Relaxed structures: Hf2ZrCN2

In Hf2ZrCN2, a fraction x of the Hf atoms was replaced by Mo. Every composition used one cell of 12 atoms with 4 of these sites, and the atoms and the lattice relaxed.

Hf2ZrCN2 (Fmmm), relaxed in r2SCAN:
{"group": "Fmmm", "cell": {"a": 4.581, "b": 4.583, "c": 13.803}, "sites": [["C", "4b", 0, 0, 0.5], ["Hf", "8i", 0, 0, 0.3363], ["N", "8i", 0, 0, 0.1709], ["Zr", "4a", 0, 0, 0]]}

Hf2ZrCN2 (Fmmm), relaxed in PBEsol:
{"group": "Fmmm", "cell": {"a": 4.553, "b": 4.554, "c": 13.707}, "sites": [["C", "4b", 0, 0, 0.5], ["Hf", "8i", 0, 0, 0.3355], ["N", "8i", 0, 0, 0.17], ["Zr", "4a", 0, 0, 0]]}

Hf2ZrCN2 (Fmmm), relaxed in r2SCAN+SOC:
{"group": "Fmmm", "cell": {"a": 4.58, "b": 4.581, "c": 13.795}, "sites": [["C", "4b", 0, 0, 0.5], ["Hf", "8i", 0, 0, 0.3362], ["N", "8i", 0, 0, 0.171], ["Zr", "4a", 0, 0, 0]]}

Hf2ZrCN2 (Fmmm), relaxed in HSE06:
{"group": "Fmmm", "cell": {"a": 4.571, "b": 4.572, "c": 13.779}, "sites": [["C", "4b", 0, 0, 0.5], ["Hf", "8i", 0, 0, 0.3363], ["N", "8i", 0, 0, 0.1707], ["Zr", "4a", 0, 0, 0]]}

Hf3MoZr2C2N4 (Amm2), spin-polarized, relaxed in PBEsol:
{"group": "Amm2", "cell": {"a": 4.524, "b": 4.521, "c": 13.599}, "sites": [["C", "2a", 0, 0, 0.4985], ["C", "2b", 0.5, 0, 0.001], ["Hf", "2a", 0, 0, 0.3356], ["Hf", "2b", 0.5, 0, 0.1656], ["Hf", "2b", 0.5, 0, 0.834], ["Mo", "2a", 0, 0, 0.6556], ["N", "2a", 0, 0, 0.1713], ["N", "2a", 0, 0, 0.8293], ["N", "2b", 0.5, 0, 0.3309], ["N", "2b", 0.5, 0, 0.6704], ["Zr", "2a", 0, 0, 0.0043], ["Zr", "2b", 0.5, 0, 0.5033]]}

Hf3MoZr2C2N4 (Amm2), spin-polarized, relaxed in HSE06:
{"group": "Amm2", "cell": {"a": 4.549, "b": 4.548, "c": 13.669}, "sites": [["C", "2a", 0, 0, 0.4967], ["C", "2b", 0.5, 0, 0.0014], ["Hf", "2a", 0, 0, 0.3357], ["Hf", "2b", 0.5, 0, 0.1656], ["Hf", "2b", 0.5, 0, 0.8335], ["Mo", "2a", 0, 0, 0.6558], ["N", "2a", 0, 0, 0.1715], ["N", "2a", 0, 0, 0.8298], ["N", "2b", 0.5, 0, 0.3303], ["N", "2b", 0.5, 0, 0.6711], ["Zr", "2a", 0, 0, 0.0046], ["Zr", "2b", 0.5, 0, 0.5041]]}

HfMoZrCN2 (Cmcm), relaxed in PBEsol:
{"group": "Cmcm", "cell": {"a": 4.493, "b": 13.456, "c": 4.479}, "sites": [["C", "4c", 0, 0.2474, 0.25], ["Hf", "4c", 0, 0.0841, 0.25], ["Mo", "4c", 0, 0.407, 0.25], ["N", "4c", 0, 0.0804, 0.75], ["N", "4c", 0, 0.4217, 0.75], ["Zr", "4c", 0, 0.2499, 0.75]]}

HfMoZrCN2 (Cmcm), relaxed in r2SCAN+SOC:
{"group": "Cmcm", "cell": {"a": 4.528, "b": 13.568, "c": 4.507}, "sites": [["C", "4c", 0, 0.246, 0.25], ["Hf", "4c", 0, 0.0843, 0.25], ["Mo", "4c", 0, 0.406, 0.25], ["N", "4c", 0, 0.0795, 0.75], ["N", "4c", 0, 0.4212, 0.75], ["Zr", "4c", 0, 0.2497, 0.75]]}

HfMoZrCN2 (Cmcm), relaxed in HSE06:
{"group": "Cmcm", "cell": {"a": 4.516, "b": 13.49, "c": 4.486}, "sites": [["C", "4c", 0, 0.247, 0.25], ["Hf", "4c", 0, 0.0839, 0.25], ["Mo", "4c", 0, 0.4074, 0.25], ["N", "4c", 0, 0.0798, 0.75], ["N", "4c", 0, 0.42, 0.75], ["Zr", "4c", 0, 0.2485, 0.75]]}

HfMo3Zr2C2N4 (Amm2), unstable to distortion according to a learned potential, relaxed in PBEsol:
{"group": "Amm2", "cell": {"a": 4.462, "b": 4.465, "c": 13.256}, "sites": [["C", "2a", 0, 0, 0.5021], ["C", "2b", 0.5, 0, 0.9998], ["Hf", "2a", 0, 0, 0.6688], ["Mo", "2a", 0, 0, 0.338], ["Mo", "2b", 0.5, 0, 0.153], ["Mo", "2b", 0.5, 0, 0.8439], ["N", "2a", 0, 0, 0.1707], ["N", "2a", 0, 0, 0.8322], ["N", "2b", 0.5, 0, 0.3248], ["N", "2b", 0.5, 0, 0.6747], ["Zr", "2a", 0, 0, 0.9969], ["Zr", "2b", 0.5, 0, 0.495]]}

HfMo3Zr2C2N4 (Amm2), unstable to distortion according to a learned potential, relaxed in HSE06:
{"group": "Amm2", "cell": {"a": 4.463, "b": 4.484, "c": 13.287}, "sites": [["C", "2a", 0, 0, 0.5031], ["C", "2b", 0.5, 0, 0.0016], ["Hf", "2a", 0, 0, 0.6694], ["Mo", "2a", 0, 0, 0.3377], ["Mo", "2b", 0.5, 0, 0.1514], ["Mo", "2b", 0.5, 0, 0.846], ["N", "2a", 0, 0, 0.1693], ["N", "2a", 0, 0, 0.8321], ["N", "2b", 0.5, 0, 0.3251], ["N", "2b", 0.5, 0, 0.6747], ["Zr", "2a", 0, 0, 0.9958], ["Zr", "2b", 0.5, 0, 0.4937]]}

Mo2ZrCN2 (I4/mmm), relaxed in r2SCAN:
{"group": "I4/mmm", "cell": {"a": 3.173, "c": 13.071}, "sites": [["C", "2b", 0, 0, 0.5], ["Mo", "4e", 0, 0, 0.344], ["N", "4e", 0, 0, 0.1745], ["Zr", "2a", 0, 0, 0]]}

Mo2ZrCN2 (I4/mmm), relaxed in r2SCAN+SOC:
{"group": "I4/mmm", "cell": {"a": 3.173, "c": 13.072}, "sites": [["C", "2b", 0, 0, 0.5], ["Mo", "4e", 0, 0, 0.344], ["N", "4e", 0, 0, 0.1745], ["Zr", "2a", 0, 0, 0]]}

Mo2ZrCN2 (I4/mmm), relaxed in HSE06:
{"group": "I4/mmm", "cell": {"a": 3.153, "c": 12.964}, "sites": [["C", "2b", 0, 0, 0.5], ["Mo", "4e", 0, 0, 0.3447], ["N", "4e", 0, 0, 0.1744], ["Zr", "2a", 0, 0, 0]]}
